Relaxed structures: Mg2VIn3S8

One point defect at a time was put into Mg2VIn3S8: S vacancy (next to 2 In, 1 Mg and 1 V); Mg-on-In antisite; Cu interstitial. The perfect cell has 28 atoms. Its lattice was held, and the atoms relaxed.

Mg2VIn3S8 (R-3m), spin-polarized, relaxed in r2SCAN:
{"group": "R-3m", "cell": {"a": 7.563, "c": 18.391}, "sites": [["In", "9d", 0, 0.5, 0.5], ["Mg", "6c", 0, 0, 0.3758], ["S", "6c", 0, 0, 0.243], ["S", "18h", 0.0279, 0.514, 0.7471], ["V", "3a", 0, 0, 0]]}

Mg2VIn3S8 (R-3m), spin-polarized, relaxed in PBEsol:
{"group": "R-3m", "cell": {"a": 7.522, "c": 18.282}, "sites": [["In", "9d", 0, 0.5, 0.5], ["Mg", "6c", 0, 0, 0.3759], ["S", "6c", 0, 0, 0.2429], ["S", "18h", 0.0311, 0.5155, 0.7459], ["V", "3a", 0, 0, 0]]}

A neutral S vacancy (next to 2 In, 1 Mg and 1 V) in Mg2VIn3S8 (R-3m), 28-atom cell, spin-polarized, relaxed in r2SCAN:
27
Lattice="-3.7816 6.5499 0 3.7816 6.5499 0 0 -4.3666 -12.2609" pbc="T T T"
V 3.722 2.218 -12.243
Mg -0.023 0.013 -11.362
S -2.065 1.192 -10.788
S -0.03 -2.339 -10.716
S 2.011 1.195 -10.716
S -0.029 4.383 -10.599
In -1.925 3.247 -9.215
In 1.867 3.289 -9.203
In 0.007 6.594 -9.215
S -1.679 5.336 -7.677
S 0.003 8.731 -7.707
S -0.026 2.304 -7.575
S 1.773 5.42 -7.575
Mg 0.148 -0.085 -7.002
V -0.049 4.395 -6.191
Mg 1.393 7.929 -5.888
S -1.639 3.374 -4.607
S 0.04 6.282 -4.607
S -0.177 0.102 -4.541
In -1.998 5.52 -3.103
In -0.271 2.208 -2.846
In 1.734 5.681 -2.846
S -0.105 4.427 -1.589
S -2.153 7.631 -1.607
S -0.122 11.149 -1.607
S 1.862 7.658 -1.335
Mg -0.202 8.85 -0.752

A neutral S vacancy (next to 2 In, 1 Mg and 1 V) in Mg2VIn3S8 (R-3m), 28-atom cell, spin-polarized, relaxed in PBEsol:
27
Lattice="-3.7612 6.5146 0 3.7612 6.5146 0 0 -4.3431 -12.188" pbc="T T T"
V 3.692 2.211 -12.175
Mg -0.013 0.007 -11.311
S -2.075 1.198 -10.776
S -0.029 -2.356 -10.688
S 2.026 1.203 -10.688
S -0.027 4.359 -10.53
In -1.913 3.212 -9.167
In 0.023 6.565 -9.167
In 1.86 3.269 -9.138
S 0.009 8.681 -7.654
S -1.646 5.293 -7.626
S -0.025 2.321 -7.491
S 1.739 5.376 -7.491
Mg 0.155 -0.09 -6.943
V -0.078 4.388 -6.157
Mg 1.436 7.857 -5.861
S -1.619 3.386 -4.627
S 0.019 6.224 -4.627
S -0.193 0.112 -4.516
In -1.992 5.493 -3.072
In -0.266 2.204 -2.845
In 1.719 5.643 -2.845
S -0.106 4.404 -1.577
S -2.179 7.571 -1.532
S -0.124 11.131 -1.532
S 1.872 7.606 -1.304
Mg -0.21 8.807 -0.742

A neutral Mg-on-In antisite in Mg2VIn3S8 (R-3m), 28-atom cell, spin-polarized, relaxed in r2SCAN:
{"group": "C2/m", "cell": {"a": 13.1, "b": 7.563, "c": 13.015, "beta": 109.6}, "sites": [["In", "2d", 0, 0.5, 0.5], ["In", "4e", 0.25, 0.25, 0], ["In", "4f", 0.25, 0.25, 0.5], ["Mg", "2a", 0, 0, 0], ["Mg", "4i", 0.0613, 0.5, 0.1881], ["Mg", "4i", 0.0672, 0, 0.6916], ["S", "4i", 0.1268, 0, 0.89], ["S", "4i", 0.1285, 0.5, 0.3868], ["S", "4i", 0.1345, 0, 0.3702], ["S", "4i", 0.1389, 0.5, 0.8701], ["S", "8j", 0.134, 0.2293, 0.1321], ["S", "8j", 0.1357, 0.2738, 0.631], ["V", "4i", 0.2407, 0, 0.2444]]}

A neutral Mg-on-In antisite in Mg2VIn3S8 (R-3m), 28-atom cell, spin-polarized, relaxed in PBEsol:
{"group": "C2/m", "cell": {"a": 13.029, "b": 7.522, "c": 12.939, "beta": 109.61}, "sites": [["In", "2a", 0, 0, 0], ["In", "4e", 0.25, 0.25, 0], ["In", "4f", 0.25, 0.25, 0.5], ["Mg", "2d", 0, 0.5, 0.5], ["Mg", "4i", 0.0604, 0, 0.6877], ["Mg", "4i", 0.0679, 0.5, 0.1912], ["S", "4i", 0.1268, 0.5, 0.3903], ["S", "4i", 0.1287, 0, 0.8869], ["S", "4i", 0.135, 0.5, 0.8681], ["S", "4i", 0.1405, 0, 0.3676], ["S", "8j", 0.134, 0.2719, 0.633], ["S", "8j", 0.137, 0.2234, 0.1327], ["V", "4i", 0.24, 0.5, 0.744]]}

A neutral Cu interstitial in Mg2VIn3S8 (R-3m), 28-atom cell, spin-polarized, relaxed in r2SCAN:
29
Lattice="-3.7816 6.5499 0 3.7816 6.5499 0 0 -4.3666 -12.2609" pbc="T T T"
Mg 0 0.177 -11.387
S 0 -2.258 -10.854
S -2.077 1.228 -10.797
S 2.077 1.228 -10.797
S 0 4.398 -10.688
In -1.867 3.308 -9.254
In 1.867 3.308 -9.254
In 0 6.579 -9.221
S 0 8.797 -7.85
S 0 2.354 -7.705
S -1.733 5.389 -7.712
S 1.733 5.389 -7.712
Mg 0 -0.008 -7.088
V 0 4.365 -6.22
Mg 0 8.652 -5.42
S -1.755 3.317 -4.724
S 1.755 3.317 -4.724
S 0 -0.193 -4.637
S 0 6.321 -4.65
In 0 2.008 -3.501
In -1.895 5.358 -3.133
In 1.895 5.358 -3.133
S 0 4.509 -1.585
S -2.041 7.532 -1.573
S 2.041 7.532 -1.573
S 0 11.065 -1.567
Cu 0 2.4 -0.921
Mg 0 8.709 -0.851
V 0 13.041 -0.054

A neutral Cu interstitial in Mg2VIn3S8 (R-3m), 28-atom cell, spin-polarized, relaxed in PBEsol:
29
Lattice="-3.7612 6.5146 0 3.7612 6.5146 0 0 -4.3431 -12.188" pbc="T T T"
Mg 0 0.173 -11.308
S 0 -2.273 -10.799
S -2.087 1.23 -10.756
S 2.087 1.23 -10.756
S 0 4.377 -10.622
In -1.856 3.285 -9.202
In 1.856 3.285 -9.202
In 0 6.545 -9.169
S 0 8.748 -7.802
S 0 2.362 -7.631
S -1.698 5.343 -7.63
S 1.698 5.343 -7.63
Mg 0 -0.011 -7.047
V 0 4.341 -6.182
Mg 0 8.597 -5.389
S -1.724 3.317 -4.737
S 1.724 3.317 -4.737
S 0 6.255 -4.654
S 0 -0.207 -4.616
In 0 1.99 -3.483
In -1.888 5.325 -3.112
In 1.888 5.325 -3.112
S 0 4.51 -1.566
S -2.047 7.48 -1.546
S 2.047 7.48 -1.546
S 0 11.035 -1.52
Cu 0 2.411 -0.922
Mg 0 8.663 -0.848
V 0 12.991 -0.06
